Relaxed structures: PbO2

In PbO2, one Pb atom in 8 was replaced by Sr, Rh or Re. All runs used one cell of 24 atoms, in which the atoms and the lattice relaxed.

Sr substituting for Pb in PbO2 (P42/mnm), 1 in 8, spin-polarized, relaxed in r2SCAN:
{"group": "Immm", "cell": {"a": 7.017, "b": 7.123, "c": 14.076}, "sites": [["O", "4g", 0, 0.3361, 0], ["O", "4h", 0, 0.3089, 0.5], ["O", "8l", 0, 0.3048, 0.2489], ["O", "8m", 0.1919, 0, 0.3765], ["O", "8m", 0.2024, 0, 0.1389], ["Pb", "2c", 0, 0, 0.5], ["Pb", "4i", 0, 0, 0.2544], ["Pb", "4j", 0, 0.5, 0.1312], ["Pb", "4j", 0, 0.5, 0.3734], ["Sr", "2a", 0, 0, 0]]}

Sr substituting for Pb in PbO2 (P42/mnm), 1 in 8, spin-polarized, relaxed in PBEsol (doubtful):
{"group": "Immm", "cell": {"a": 7.097, "b": 7.17, "c": 13.904}, "sites": [["O", "4g", 0, 0.3226, 0], ["O", "4h", 0, 0.3103, 0.5], ["O", "8l", 0, 0.3062, 0.2468], ["O", "8m", 0.1912, 0, 0.377], ["O", "8m", 0.2031, 0, 0.1393], ["Pb", "2c", 0, 0, 0.5], ["Pb", "4i", 0, 0, 0.2546], ["Pb", "4j", 0, 0.5, 0.1252], ["Pb", "4j", 0, 0.5, 0.3724], ["Sr", "2a", 0, 0, 0]]}

Rh substituting for Pb in PbO2 (P42/mnm), 1 in 8, spin-polarized, relaxed in r2SCAN:
{"group": "Immm", "cell": {"a": 6.947, "b": 6.962, "c": 13.526}, "sites": [["O", "4e", 0.2122, 0.5, 0.5], ["O", "4f", 0.1952, 0.5, 0], ["O", "8l", 0, 0.1839, 0.1139], ["O", "8l", 0, 0.1936, 0.3738], ["O", "8m", 0.1915, 0.5, 0.2483], ["Pb", "2c", 0, 0, 0.5], ["Pb", "4i", 0, 0, 0.2452], ["Pb", "4j", 0, 0.5, 0.1229], ["Pb", "4j", 0, 0.5, 0.376], ["Rh", "2a", 0, 0, 0]]}

Rh substituting for Pb in PbO2 (P42/mnm), 1 in 8, spin-polarized, relaxed in PBEsol:
{"group": "Immm", "cell": {"a": 6.969, "b": 6.987, "c": 13.548}, "sites": [["O", "4e", 0.2152, 0.5, 0.5], ["O", "4f", 0.1947, 0.5, 0], ["O", "8l", 0, 0.1819, 0.112], ["O", "8l", 0, 0.1934, 0.3739], ["O", "8m", 0.191, 0.5, 0.248], ["Pb", "2c", 0, 0, 0.5], ["Pb", "4i", 0, 0, 0.2452], ["Pb", "4j", 0, 0.5, 0.1227], ["Pb", "4j", 0, 0.5, 0.376], ["Rh", "2a", 0, 0, 0]]}

Re substituting for Pb in PbO2 (P42/mnm), 1 in 8, relaxed in r2SCAN:
{"group": "Imm2", "cell": {"a": 7.046, "b": 13.695, "c": 7.13}, "sites": [["O", "2a", 0, 0, 0.2964], ["O", "2a", 0, 0, 0.7325], ["O", "2b", 0, 0.5, 0.3086], ["O", "2b", 0, 0.5, 0.6994], ["O", "4d", 0, 0.2504, 0.6833], ["O", "4d", 0, 0.2596, 0.3047], ["O", "8e", 0.1773, 0.1017, 0.0129], ["O", "8e", 0.1983, 0.3772, 0.001], ["Pb", "2b", 0, 0.5, 0.0038], ["Pb", "4d", 0, 0.1291, 0.4736], ["Pb", "4d", 0, 0.2491, 0.9947], ["Pb", "4d", 0, 0.3791, 0.5055], ["Re", "2a", 0, 0, 0.9803]]}

Re substituting for Pb in PbO2 (P42/mnm), 1 in 8, relaxed in PBEsol:
{"group": "Imm2", "cell": {"a": 7.064, "b": 13.695, "c": 7.122}, "sites": [["O", "2a", 0, 0, 0.3013], ["O", "2a", 0, 0, 0.6914], ["O", "2b", 0, 0.5, 0.2681], ["O", "2b", 0, 0.5, 0.7073], ["O", "4d", 0, 0.2413, 0.6954], ["O", "4d", 0, 0.2499, 0.3158], ["O", "8e", 0.1769, 0.3983, 0.988], ["O", "8e", 0.1976, 0.123, 0.9987], ["Pb", "2a", 0, 0, 0.9966], ["Pb", "4d", 0, 0.1212, 0.495], ["Pb", "4d", 0, 0.2509, 0.005], ["Pb", "4d", 0, 0.3716, 0.5243], ["Re", "2b", 0, 0.5, 0.0176]]}
